TaNb2W2C5 (Cm)

TaNb2W2C5 was modelled from TaNb2W2N5 (Cm; itself made from WN by substitution) by replacing N by C.

How was it computed?
r2SCAN: meta-GGA DFT (VASP), gave the structure
SevenNet-l3i5: machine-learned potential, relaxed for itself

Computing times, on virtual CPUs of a shared server
Method | k-points | One run
r2SCAN (VASP) | 12×12×4 | 4.1 min on 8 CPUs
revTPSS (VASP) | 12×12×4 | 5.5 min on 4 CPUs
SevenNet-l3i5 | n/a | 1.3 s on 1 CPU
One run is the wall time to compute the 10-atom cell from scratch, at fixed geometry with those k-points, plus any analysis of its bands, orbitals and charges, which differs between methods.

The density of states is a broadened average over interpolated bands, and can be 20% or more from the value at the Fermi level itself. The formation energy's elemental references include diamond-cubic C.

Where are the atoms?
The crystal is monoclinic (Cm). Its primitive cell in POSCAR format:
TaNb2W2C5
1.0
-1.4939 1.1548 -3.6732
1.4939 1.1548 -3.6732
0 -10.0703 -0.1572
C Nb Ta W
5 2 1 2
Direct
0.3967 0.3967 0.93
0.6021 0.6021 0.7296
0.7966 0.7966 0.537
0.0053 0.0053 0.3321
0.2001 0.2001 0.139
0.9045 0.9045 0.1034
0.5006 0.5006 0.5004
0.0939 0.0939 0.8954
0.2996 0.2996 0.6993
0.7005 0.7005 0.3004

What does the calculation predict?
Property | r2SCAN | SevenNet-l3i5
Formation energy (eV/atom) | −0.236 | −0.170
Volume per atom (Å³) | 11.11 | 11.18
Bulk modulus (GPa) | n/a | 264
Density of states within 0.4 eV of E_F (states/eV per atom) | 0.53 | n/a

It has no band gap in r2SCAN.

What is known of its stability?
At 0 K, SevenNet-l3i5 finds no imaginary vibration in a supercell of 40 atoms.